Relaxed structures: BiSbSe3

The Sb and Bi atoms of BiSbSe3 were arranged in different patterns on the sites that they share. All patterns used one cell of 20 atoms with 8 of these sites, and the atoms and the lattice relaxed.

BiSbSe3 (P-1), relaxed in PBEsol (VASP):
{"group": "P-1", "cell": {"a": 8.103, "b": 8.158, "c": 11.158, "alpha": 72.13, "beta": 68.92, "gamma": 60.4}, "sites": [["Bi", "2i", 0.1223, 0.1475, 0.8591], ["Bi", "2i", 0.2525, 0.7373, 0.5122], ["Sb", "2i", 0.249, 0.2653, 0.4913], ["Sb", "2i", 0.3766, 0.8577, 0.1386], ["Se", "2i", 0.0107, 0.0508, 0.6714], ["Se", "2i", 0.0217, 0.5295, 0.664], ["Se", "2i", 0.2513, 0.2276, 0.037], ["Se", "2i", 0.2661, 0.7623, 0.972], ["Se", "2i", 0.4654, 0.4625, 0.3351], ["Se", "2i", 0.4851, 0.9494, 0.3355]]}

BiSbSe3 (Cm), relaxed in r2SCAN (VASP):
{"group": "Cm", "cell": {"a": 14.265, "b": 8.192, "c": 11.918, "beta": 117.17}, "sites": [["Bi", "2a", 0.2506, 0, 0.4926], ["Bi", "2a", 0.3737, 0.5, 0.8559], ["Bi", "4b", 0.3738, 0.2516, 0.143], ["Sb", "2a", 0.2549, 0.5, 0.5025], ["Sb", "2a", 0.3839, 0, 0.8739], ["Sb", "4b", 0.4925, 0.245, 0.5035], ["Se", "2a", 0.0125, 0, 0.3244], ["Se", "2a", 0.0141, 0.5, 0.3375], ["Se", "2a", 0.2434, 0.5, 0.9721], ["Se", "2a", 0.2461, 0, 0.9626], ["Se", "2a", 0.4681, 0.5, 0.6538], ["Se", "2a", 0.4743, 0, 0.6501], ["Se", "4b", 0.0064, 0.2598, 0.0296], ["Se", "4b", 0.2353, 0.2591, 0.6659], ["Se", "4b", 0.2813, 0.2527, 0.3451]]}

BiSbSe3 (Cm), relaxed in PBEsol (VASP):
{"group": "Cm", "cell": {"a": 14.033, "b": 8.099, "c": 11.66, "beta": 117.29}, "sites": [["Bi", "2a", 0.2504, 0, 0.4918], ["Bi", "2a", 0.3795, 0.5, 0.8592], ["Bi", "4b", 0.3714, 0.2499, 0.1402], ["Sb", "2a", 0.254, 0.5, 0.4959], ["Sb", "2a", 0.3786, 0, 0.8622], ["Sb", "4b", 0.4968, 0.2471, 0.5084], ["Se", "2a", 0.0131, 0, 0.3316], ["Se", "2a", 0.0164, 0.5, 0.338], ["Se", "2a", 0.239, 0.5, 0.9688], ["Se", "2a", 0.24, 0, 0.9604], ["Se", "2a", 0.4728, 0.5, 0.6607], ["Se", "2a", 0.4773, 0, 0.6613], ["Se", "4b", 0.0101, 0.2595, 0.029], ["Se", "4b", 0.2331, 0.2516, 0.6681], ["Se", "4b", 0.278, 0.2574, 0.3393]]}

BiSbSe3 (Pm), relaxed in r2SCAN (VASP):
{"group": "Pm", "cell": {"a": 7.175, "b": 4.088, "c": 10.644, "beta": 98.65}, "sites": [["Bi", "1a", 0.1499, 0, 0.1432], ["Bi", "1a", 0.2532, 0, 0.5108], ["Sb", "1b", 0.7259, 0.5, 0.4951], ["Sb", "1b", 0.8708, 0.5, 0.8636], ["Se", "1a", 0.5415, 0, 0.3448], ["Se", "1a", 0.7793, 0, 0.0272], ["Se", "1a", 0.939, 0, 0.6676], ["Se", "1b", 0.0449, 0.5, 0.3274], ["Se", "1b", 0.23, 0.5, 0.9625], ["Se", "1b", 0.4655, 0.5, 0.6579]]}

BiSbSe3 (Pm), relaxed in PBEsol (VASP):
{"group": "Pm", "cell": {"a": 7.09, "b": 4.046, "c": 10.425, "beta": 99.28}, "sites": [["Bi", "1a", 0.1522, 0, 0.142], ["Bi", "1a", 0.258, 0, 0.5124], ["Sb", "1b", 0.7307, 0.5, 0.4934], ["Sb", "1b", 0.8627, 0.5, 0.862], ["Se", "1a", 0.5383, 0, 0.3376], ["Se", "1a", 0.7688, 0, 0.0267], ["Se", "1a", 0.9396, 0, 0.6666], ["Se", "1b", 0.0414, 0.5, 0.3304], ["Se", "1b", 0.2353, 0.5, 0.9625], ["Se", "1b", 0.473, 0.5, 0.6664]]}
